Relaxed structures: InAl3As3P

Shear strain was applied to InAl3As3P between [100] and [001]. The strain is the decrease of the right angle between them, in hundredths of a radian. Indices refer to the conventional cell of the ordered crystal (Amm2). Only the atoms relaxed in the strained cells.

InAl3As3P (Amm2), relaxed in revTPSS (VASP):
{"group": "Amm2", "cell": {"a": 4.056, "b": 8.117, "c": 11.463}, "sites": [["Al", "2b", 0.5, 0, 0.5046], ["Al", "4d", 0, 0.2439, 0.748], ["As", "2a", 0, 0, 0.1373], ["As", "4e", 0.5, 0.2383, 0.3693], ["In", "2b", 0.5, 0, 0.9988], ["P", "2a", 0, 0, 0.6247]]}

InAl3As3P (Amm2), +1.5% shear strain between [100] and [001], relaxed in HSE06 (VASP):
{"group": "Cm", "cell": {"a": 11.456, "b": 8.102, "c": 4.048, "beta": 90.86}, "sites": [["Al", "2a", 0.4957, 0, 0.5004], ["Al", "4b", 0.252, 0.2445, 0.0005], ["As", "2a", 0.3635, 0.5, 0.0003], ["As", "4b", 0.1304, 0.261, 0.4976], ["In", "2a", 0.001, 0, 0.5049], ["P", "2a", 0.3752, 0, 0.9983]]}

InAl3As3P (Amm2), +1.5% shear strain between [100] and [001], relaxed in PBEsol (VASP):
{"group": "Cm", "cell": {"a": 11.438, "b": 8.101, "c": 4.051, "beta": 90.86}, "sites": [["Al", "2a", 0.4954, 0, 0.5005], ["Al", "4b", 0.252, 0.2437, 0.0004], ["As", "2a", 0.3633, 0.5, 0.0006], ["As", "4b", 0.1305, 0.2611, 0.4973], ["In", "2a", 0.001, 0, 0.5053], ["P", "2a", 0.3754, 0, 0.9982]]}

InAl3As3P (Amm2), +1.5% shear strain between [100] and [001], relaxed in r2SCAN (VASP):
{"group": "Cm", "cell": {"a": 11.454, "b": 8.105, "c": 4.051, "beta": 90.86}, "sites": [["Al", "2a", 0.4957, 0, 0.5004], ["Al", "4b", 0.2519, 0.2445, 0.0004], ["As", "2a", 0.3632, 0.5, 0.0004], ["As", "4b", 0.1306, 0.2613, 0.4975], ["In", "2a", 0.0011, 0, 0.505], ["P", "2a", 0.3751, 0, 0.9983]]}

InAl3As3P (Amm2), +1.5% shear strain between [100] and [001], relaxed in revTPSS (VASP):
{"group": "Cm", "cell": {"a": 11.463, "b": 8.117, "c": 4.056, "beta": 90.86}, "sites": [["Al", "2a", 0.4954, 0, 0.4998], ["Al", "4b", 0.252, 0.2439, 0.9997], ["As", "2a", 0.3628, 0.5, 0.0025], ["As", "4b", 0.1307, 0.2617, 0.4966], ["In", "2a", 0.0013, 0, 0.5076], ["P", "2a", 0.3752, 0, 0.9974]]}

InAl3As3P (Amm2), +3% shear strain between [100] and [001], relaxed in HSE06 (VASP):
{"group": "Cm", "cell": {"a": 11.457, "b": 8.102, "c": 4.049, "beta": 91.72}, "sites": [["Al", "2a", 0.4957, 0, 0.5008], ["Al", "4b", 0.252, 0.2445, 0.0009], ["As", "2a", 0.3635, 0.5, 0.0008], ["As", "4b", 0.1303, 0.2609, 0.495], ["In", "2a", 0.0011, 0, 0.51], ["P", "2a", 0.3751, 0, 0.9965]]}

InAl3As3P (Amm2), +3% shear strain between [100] and [001], relaxed in PBEsol (VASP):
{"group": "Cm", "cell": {"a": 11.439, "b": 8.101, "c": 4.052, "beta": 91.72}, "sites": [["Al", "2a", 0.4954, 0, 0.5011], ["Al", "4b", 0.252, 0.2437, 0.0008], ["As", "2a", 0.3633, 0.5, 0.0011], ["As", "4b", 0.1304, 0.261, 0.4946], ["In", "2a", 0.0011, 0, 0.5105], ["P", "2a", 0.3754, 0, 0.9964]]}

InAl3As3P (Amm2), +3% shear strain between [100] and [001], relaxed in r2SCAN (VASP):
{"group": "Cm", "cell": {"a": 11.455, "b": 8.105, "c": 4.051, "beta": 91.72}, "sites": [["Al", "2a", 0.4957, 0, 0.5006], ["Al", "4b", 0.2519, 0.2444, 0.0008], ["As", "2a", 0.3632, 0.5, 0.0012], ["As", "4b", 0.1305, 0.2612, 0.4949], ["In", "2a", 0.0011, 0, 0.5103], ["P", "2a", 0.3751, 0, 0.9965]]}

InAl3As3P (Amm2), +3% shear strain between [100] and [001], relaxed in revTPSS (VASP):
{"group": "Cm", "cell": {"a": 11.464, "b": 8.117, "c": 4.056, "beta": 91.72}, "sites": [["Al", "2a", 0.4955, 0, 0.5004], ["Al", "4b", 0.252, 0.2438, 0.0001], ["As", "2a", 0.3627, 0.5, 0.003], ["As", "4b", 0.1306, 0.2616, 0.4939], ["In", "2a", 0.0013, 0, 0.5127], ["P", "2a", 0.3753, 0, 0.9958]]}

InAl3As3P (Amm2), +4.5% shear strain between [100] and [001], relaxed in HSE06 (VASP):
{"group": "Cm", "cell": {"a": 11.458, "b": 8.102, "c": 4.049, "beta": 92.58}, "sites": [["Al", "2a", 0.4958, 0, 0.5013], ["Al", "4b", 0.252, 0.2444, 0.0015], ["As", "2a", 0.3635, 0.5, 0.0009], ["As", "4b", 0.1302, 0.2609, 0.4926], ["In", "2a", 0.0012, 0, 0.5146], ["P", "2a", 0.375, 0, 0.9949]]}

InAl3As3P (Amm2), +4.5% shear strain between [100] and [001], relaxed in PBEsol (VASP):
{"group": "Cm", "cell": {"a": 11.44, "b": 8.101, "c": 4.052, "beta": 92.58}, "sites": [["Al", "2a", 0.4955, 0, 0.5017], ["Al", "4b", 0.2521, 0.2436, 0.0013], ["As", "2a", 0.3633, 0.5, 0.0016], ["As", "4b", 0.1303, 0.2609, 0.4919], ["In", "2a", 0.0011, 0, 0.5156], ["P", "2a", 0.3753, 0, 0.9946]]}

InAl3As3P (Amm2), +4.5% shear strain between [100] and [001], relaxed in r2SCAN (VASP):
{"group": "Cm", "cell": {"a": 11.457, "b": 8.105, "c": 4.052, "beta": 92.58}, "sites": [["Al", "2a", 0.4958, 0, 0.501], ["Al", "4b", 0.252, 0.2444, 0.0012], ["As", "2a", 0.3631, 0.5, 0.0016], ["As", "4b", 0.1304, 0.2611, 0.4924], ["In", "2a", 0.0012, 0, 0.5154], ["P", "2a", 0.375, 0, 0.9948]]}

InAl3As3P (Amm2), +4.5% shear strain between [100] and [001], relaxed in revTPSS (VASP):
{"group": "Cm", "cell": {"a": 11.466, "b": 8.117, "c": 4.057, "beta": 92.58}, "sites": [["Al", "2a", 0.4956, 0, 0.5007], ["Al", "4b", 0.252, 0.2438, 0.0002], ["As", "2a", 0.3627, 0.5, 0.0044], ["As", "4b", 0.1305, 0.2615, 0.4909], ["In", "2a", 0.0014, 0, 0.519], ["P", "2a", 0.3752, 0, 0.9938]]}
